Crystal record: In2NBr (P-6m2)

This crystal was derived from Ga2NBr (P-6m2; itself made from GaS by substitution) by replacing Ga by In.

r2SCAN+rVV10: meta-GGA DFT (our DFT code), gave the structure
rVV10: plane-wave DFT (our DFT code), relaxed for itself

Computing times, on virtual CPUs of a shared Intel Xeon (Granite Rapids) server
Method | k-points | One run
r2SCAN+rVV10 (our DFT code) | 9×9×2 | 2 min on 1 CPU
r2SCAN+rVV10 (VASP) | 9×9×2 | not given
rVV10 (our DFT code) | 9×9×2 | 88 s on 1 CPU
r2SCAN (our DFT code) | 9×9×2 | 33 s on 1 CPU
HSE06 (our DFT code) | 5×5×1 | 2.4 min on 1 CPU
One run is the wall time to compute the 8-atom cell from scratch, at fixed geometry with those k-points, plus any analysis of its bands, orbitals and charges, which differs between methods.

A machine-learned potential finds that this structure, once disturbed, distorts and gains at least 82 meV per atom. The formation energy's elemental references include the Br2 molecule.

data_In2NBr
_symmetry_space_group_name_H-M 'P-6m2'
_symmetry_Int_Tables_number 187
_cell_length_a 3.598
_cell_length_b 3.598
_cell_length_c 18.475
_cell_angle_alpha 90
_cell_angle_beta 90
_cell_angle_gamma 120
loop_
_atom_site_label
_atom_site_fract_x
_atom_site_fract_y
_atom_site_fract_z
N1 0 0 0.1054
In1 0.6667 0.3333 0.1063
In2 0 0 0.3896
Br1 0.6667 0.3333 0.2823

Formation energy (eV/atom): r2SCAN+rVV10 gives −0.147, rVV10 gives −0.090
Volume per atom (Å³): r2SCAN+rVV10 gives 25.89, rVV10 gives 26.61

It has no band gap in r2SCAN+rVV10.